Relaxed structures: MgAgSb

Biaxial strain was applied to MgAgSb in the (100) plane. Positive strain is tensile. The atoms and the rest of the lattice relaxed, so that the only stress is the imposed one.

MgAgSb (P4/nmm), relaxed in optB88-vdW (VASP):
{"group": "P4/nmm", "origin": 2, "cell": {"a": 4.45, "c": 6.833}, "sites": [["Ag", "2a", 0.25, 0.75, 0], ["Mg", "2c", 0.25, 0.25, 0.7075], ["Sb", "2c", 0.25, 0.25, 0.284]]}

MgAgSb (P4/nmm), relaxed in SCAN+rVV10 (VASP):
{"group": "P4/nmm", "origin": 2, "cell": {"a": 4.443, "c": 6.599}, "sites": [["Ag", "2a", 0.25, 0.75, 0], ["Mg", "2c", 0.25, 0.25, 0.7101], ["Sb", "2c", 0.25, 0.25, 0.2787]]}

MgAgSb (P4/nmm), relaxed in SCAN (VASP):
{"group": "P4/nmm", "origin": 2, "cell": {"a": 4.454, "c": 6.62}, "sites": [["Ag", "2a", 0.25, 0.75, 0], ["Mg", "2c", 0.25, 0.25, 0.7089], ["Sb", "2c", 0.25, 0.25, 0.2778]]}

MgAgSb (P4/nmm), +0.75% biaxial strain in the (100) plane, relaxed in r2SCAN (our DFT code):
{"group": "Pmmn", "origin": 2, "cell": {"a": 4.372, "b": 4.43, "c": 6.939}, "sites": [["Ag", "2a", 0.25, 0.25, 0.9986], ["Mg", "2b", 0.25, 0.75, 0.3053], ["Sb", "2b", 0.25, 0.75, 0.7221]]}

MgAgSb (P4/nmm), +0.75% biaxial strain in the (100) plane, relaxed in PBEsol (our DFT code):
{"group": "Pmmn", "origin": 2, "cell": {"a": 4.358, "b": 4.424, "c": 6.801}, "sites": [["Ag", "2a", 0.25, 0.25, 0.999], ["Mg", "2b", 0.25, 0.75, 0.2964], ["Sb", "2b", 0.25, 0.75, 0.7212]]}

MgAgSb (P4/nmm), +0.75% biaxial strain in the (100) plane, relaxed in optB88-vdW (VASP):
{"group": "Pmmn", "origin": 2, "cell": {"a": 4.414, "b": 4.482, "c": 6.887}, "sites": [["Ag", "2a", 0.25, 0.25, 0.9987], ["Mg", "2b", 0.25, 0.75, 0.2939], ["Sb", "2b", 0.25, 0.75, 0.7164]]}

MgAgSb (P4/nmm), +0.75% biaxial strain in the (100) plane, relaxed in SCAN+rVV10 (VASP):
{"group": "Pmmn", "origin": 2, "cell": {"a": 4.417, "b": 4.477, "c": 6.646}, "sites": [["Ag", "2a", 0.25, 0.25, 0.9994], ["Mg", "2b", 0.25, 0.75, 0.2909], ["Sb", "2b", 0.25, 0.75, 0.7218]]}

MgAgSb (P4/nmm), +0.75% biaxial strain in the (100) plane, relaxed in SCAN (VASP):
{"group": "Pmmn", "origin": 2, "cell": {"a": 4.425, "b": 4.487, "c": 6.671}, "sites": [["Ag", "2a", 0.25, 0.25, 0.9995], ["Mg", "2b", 0.25, 0.75, 0.2927], ["Sb", "2b", 0.25, 0.75, 0.7228]]}

MgAgSb (P4/nmm), +0.75% biaxial strain in the (100) plane, relaxed in HSE06 (our DFT code):
{"group": "Pmmn", "origin": 2, "cell": {"a": 4.376, "b": 4.433, "c": 6.955}, "sites": [["Ag", "2a", 0.25, 0.25, 0.9986], ["Mg", "2b", 0.25, 0.75, 0.309], ["Sb", "2b", 0.25, 0.75, 0.7231]]}

MgAgSb (P4/nmm), +1.5% biaxial strain in the (100) plane, relaxed in r2SCAN (our DFT code):
{"group": "Pmmn", "origin": 2, "cell": {"a": 4.347, "b": 4.463, "c": 6.99}, "sites": [["Ag", "2a", 0.25, 0.25, 0.9972], ["Mg", "2b", 0.25, 0.75, 0.3069], ["Sb", "2b", 0.25, 0.75, 0.7228]]}

MgAgSb (P4/nmm), +1.5% biaxial strain in the (100) plane, relaxed in PBEsol (our DFT code):
{"group": "Pmmn", "origin": 2, "cell": {"a": 4.328, "b": 4.457, "c": 6.852}, "sites": [["Ag", "2a", 0.25, 0.25, 0.9979], ["Mg", "2b", 0.25, 0.75, 0.2977], ["Sb", "2b", 0.25, 0.75, 0.7218]]}

MgAgSb (P4/nmm), +1.5% biaxial strain in the (100) plane, relaxed in optB88-vdW (VASP):
{"group": "Pmmn", "origin": 2, "cell": {"a": 4.383, "b": 4.516, "c": 6.939}, "sites": [["Ag", "2a", 0.25, 0.25, 0.9974], ["Mg", "2b", 0.25, 0.75, 0.2952], ["Sb", "2b", 0.25, 0.75, 0.7169]]}

MgAgSb (P4/nmm), +1.5% biaxial strain in the (100) plane, relaxed in SCAN+rVV10 (VASP):
{"group": "Pmmn", "origin": 2, "cell": {"a": 4.391, "b": 4.511, "c": 6.696}, "sites": [["Ag", "2a", 0.25, 0.25, 0.9983], ["Mg", "2b", 0.25, 0.75, 0.2923], ["Sb", "2b", 0.25, 0.75, 0.7224]]}

MgAgSb (P4/nmm), +1.5% biaxial strain in the (100) plane, relaxed in SCAN (VASP):
{"group": "Pmmn", "origin": 2, "cell": {"a": 4.398, "b": 4.52, "c": 6.72}, "sites": [["Ag", "2a", 0.25, 0.25, 0.9984], ["Mg", "2b", 0.25, 0.75, 0.2936], ["Sb", "2b", 0.25, 0.75, 0.7234]]}

MgAgSb (P4/nmm), +1.5% biaxial strain in the (100) plane, relaxed in HSE06 (our DFT code):
{"group": "Pmmn", "origin": 2, "cell": {"a": 4.353, "b": 4.466, "c": 7.007}, "sites": [["Ag", "2a", 0.25, 0.25, 0.9972], ["Mg", "2b", 0.25, 0.75, 0.3107], ["Sb", "2b", 0.25, 0.75, 0.7239]]}

MgAgSb (P4/nmm), +2.25% biaxial strain in the (100) plane, relaxed in r2SCAN (our DFT code) (doubtful):
{"group": "Pmmn", "origin": 2, "cell": {"a": 4.318, "b": 4.496, "c": 7.042}, "sites": [["Ag", "2a", 0.25, 0.25, 0.9956], ["Mg", "2b", 0.25, 0.75, 0.3085], ["Sb", "2b", 0.25, 0.75, 0.7235]]}

MgAgSb (P4/nmm), +2.25% biaxial strain in the (100) plane, relaxed in PBEsol (our DFT code):
{"group": "Pmmn", "origin": 2, "cell": {"a": 4.302, "b": 4.49, "c": 6.902}, "sites": [["Ag", "2a", 0.25, 0.25, 0.9967], ["Mg", "2b", 0.25, 0.75, 0.299], ["Sb", "2b", 0.25, 0.75, 0.7226]]}

MgAgSb (P4/nmm), +2.25% biaxial strain in the (100) plane, relaxed in optB88-vdW (VASP):
{"group": "Pmmn", "origin": 2, "cell": {"a": 4.354, "b": 4.549, "c": 6.99}, "sites": [["Ag", "2a", 0.25, 0.25, 0.9959], ["Mg", "2b", 0.25, 0.75, 0.2967], ["Sb", "2b", 0.25, 0.75, 0.7176]]}

MgAgSb (P4/nmm), +2.25% biaxial strain in the (100) plane, relaxed in SCAN+rVV10 (VASP):
{"group": "Pmmn", "origin": 2, "cell": {"a": 4.365, "b": 4.544, "c": 6.745}, "sites": [["Ag", "2a", 0.25, 0.25, 0.996], ["Mg", "2b", 0.25, 0.75, 0.2939], ["Sb", "2b", 0.25, 0.75, 0.7232]]}

MgAgSb (P4/nmm), +2.25% biaxial strain in the (100) plane, relaxed in SCAN (VASP):
{"group": "Pmmn", "origin": 2, "cell": {"a": 4.372, "b": 4.554, "c": 6.77}, "sites": [["Ag", "2a", 0.25, 0.25, 0.9978], ["Mg", "2b", 0.25, 0.75, 0.2948], ["Sb", "2b", 0.25, 0.75, 0.7239]]}

MgAgSb (P4/nmm), +2.25% biaxial strain in the (100) plane, relaxed in HSE06 (our DFT code):
{"group": "Pmmn", "origin": 2, "cell": {"a": 4.328, "b": 4.499, "c": 7.059}, "sites": [["Ag", "2a", 0.25, 0.25, 0.9957], ["Mg", "2b", 0.25, 0.75, 0.3124], ["Sb", "2b", 0.25, 0.75, 0.7246]]}

MgAgSb (P4/nmm), +2.25% biaxial strain in the (100) plane, other dimensions held, relaxed in r2SCAN (our DFT code):
{"group": "Pmmn", "origin": 2, "cell": {"a": 4.397, "b": 4.496, "c": 7.042}, "sites": [["Ag", "2a", 0.25, 0.25, 0.9976], ["Mg", "2b", 0.25, 0.75, 0.3075], ["Sb", "2b", 0.25, 0.75, 0.7246]]}

MgAgSb (P4/nmm), +2.25% biaxial strain in the (100) plane, other dimensions held, relaxed in PBEsol (our DFT code):
{"group": "Pmmn", "origin": 2, "cell": {"a": 4.391, "b": 4.49, "c": 6.902}, "sites": [["Ag", "2a", 0.25, 0.25, 0.9984], ["Mg", "2b", 0.25, 0.75, 0.2975], ["Sb", "2b", 0.25, 0.75, 0.7242]]}

MgAgSb (P4/nmm), +2.25% biaxial strain in the (100) plane, other dimensions held, relaxed in optB88-vdW (VASP):
{"group": "Pmmn", "origin": 2, "cell": {"a": 4.449, "b": 4.549, "c": 6.99}, "sites": [["Ag", "2a", 0.25, 0.25, 0.9981], ["Mg", "2b", 0.25, 0.75, 0.2953], ["Sb", "2b", 0.25, 0.75, 0.7191]]}

MgAgSb (P4/nmm), +2.25% biaxial strain in the (100) plane, other dimensions held, relaxed in SCAN+rVV10 (VASP):
{"group": "Pmmn", "origin": 2, "cell": {"a": 4.444, "b": 4.544, "c": 6.745}, "sites": [["Ag", "2a", 0.25, 0.25, 0.9974], ["Mg", "2b", 0.25, 0.75, 0.2925], ["Sb", "2b", 0.25, 0.75, 0.7245]]}

MgAgSb (P4/nmm), +2.25% biaxial strain in the (100) plane, other dimensions held, relaxed in SCAN (VASP):
{"group": "Pmmn", "origin": 2, "cell": {"a": 4.453, "b": 4.554, "c": 6.77}, "sites": [["Ag", "2a", 0.25, 0.25, 0.999], ["Mg", "2b", 0.25, 0.75, 0.2936], ["Sb", "2b", 0.25, 0.75, 0.7254]]}

MgAgSb (P4/nmm), +2.25% biaxial strain in the (100) plane, other dimensions held, relaxed in HSE06 (our DFT code):
{"group": "Pmmn", "origin": 2, "cell": {"a": 4.4, "b": 4.499, "c": 7.059}, "sites": [["Ag", "2a", 0.25, 0.25, 0.9976], ["Mg", "2b", 0.25, 0.75, 0.3117], ["Sb", "2b", 0.25, 0.75, 0.7256]]}
